ZrW2CrC4 (R3m)

ZrW2CrC4 was derived from ZrNb2CrC4 (R3m; itself made from ZrNb3C4 by substitution) by replacing Nb by W.

Method
VASP relaxed the cell in r2SCAN, with PBE PAW potentials (C, Cr, Zr_sv, W_sv), a 520 eV cutoff, Gaussian smearing of 0.1 eV. A copy was also relaxed with PBEsol (VASP) and the machine-learned potential MACE-MPA-0.

Computing times, on virtual CPUs of a shared Intel Xeon server
Method | k-points | One run
r2SCAN (VASP) | 14×14×14 | not given
PBEsol (VASP) | 14×14×14 | not given
MVS (VASP) | 14×14×14 | not given
MACE-MPA-0 | n/a | under 1 s on 1 CPU
PBEsol+DMFT (w2dynamics) | 12×12×12 | 11 min on 8 CPUs
One run is the wall time to compute the 8-atom cell from scratch, at fixed geometry with those k-points, plus any analysis of its bands, orbitals and charges, which differs between methods. DMFT's k-points and times are for primitive cells, which can have fewer atoms, and one run covers its bands and all the iterations of its loop.

A machine-learned potential finds that this structure, once disturbed, distorts and gains at least 7 meV per atom. r2SCAN tends to overstate a metal's moments. The formation energy's elemental references include diamond-cubic C. The density of states is a broadened average over interpolated bands, and can be 20% or more from the value at the Fermi level itself. The spins were started parallel, and another order may lie lower.

Structure
{"space_group": "R3m (No. 160, hexagonal axes)", "abc_angstrom": [3.136, 3.136, 30.118], "angles": [90, 90, 120], "sites": [["C", "3a", 0, 0, 0.3785], ["C", "3a", 0, 0, 0.1276], ["C", "3a", 0, 0, 0.6182], ["C", "3a", 0, 0, 0.8751], ["Cr", "3a", 0, 0, 0.2479], ["Zr", "3a", 0, 0, 0.9969], ["W", "3a", 0, 0, 0.5034], ["W", "3a", 0, 0, 0.7521]]}

Stability
At 0 K, MACE-MPA-0 finds it unstable, with imaginary vibration at the zone centre (down to 41i cm⁻¹).

Properties
Method | Formation energy (eV/atom) | Spin moment per atom (μB) | Volume per atom (Å³) | Density of states at E_F (states/eV per atom)
r2SCAN | −0.139 | 0.24 | 10.68 | 0.35
PBEsol | −0.112 | 0.16 | 10.34 | 0.47
MACE-MPA-0 | −0.088 | n/a | 10.42 | n/a

It has no band gap in r2SCAN, and the states at the Fermi level are mainly W d and Cr d. Dynamical mean-field theory (PBEsol+DMFT in w2dynamics; U = 4.5 eV and J = 0.7 eV on Cr d) describes the paramagnet at 600 K. Such results depend on U and J. The paramagnet is a metal whose quasiparticles are damped, so its mass enhancement is rough. It has a mass enhancement of 2.4 and unscreened d moments of up to 1.4 μB.